Relaxed structures: ZrNbCN

In ZrNbCN, every Zr atom was replaced by Ti or Hf. Each began in the structure of ZrNbCN, and the atoms and the lattice relaxed within its symmetry.

ZrNbCN (R3m), relaxed in PBEsol (VASP):
{"group": "R3m", "cell": {"a": 3.185, "c": 15.666}, "sites": [["C", "3a", 0, 0, 0.0034], ["N", "3a", 0, 0, 0.4973], ["Nb", "3a", 0, 0, 0.7476], ["Zr", "3a", 0, 0, 0.2517]]}

TiNbCN (R3m), relaxed in PBEsol (VASP):
{"group": "R3m", "cell": {"a": 3.06, "c": 15.111}, "sites": [["C", "3a", 0, 0, 0.9968], ["N", "3a", 0, 0, 0.5027], ["Nb", "3a", 0, 0, 0.7478], ["Ti", "3a", 0, 0, 0.2528]]}

TiNbCN (R3m), held on the lattice of ZrNbCN, relaxed in PBEsol (VASP):
{"group": "R3m", "cell": {"a": 3.185, "c": 15.666}, "sites": [["C", "3a", 0, 0, 0.0021], ["N", "3a", 0, 0, 0.4994], ["Nb", "3a", 0, 0, 0.2532], ["Ti", "3a", 0, 0, 0.7454]]}
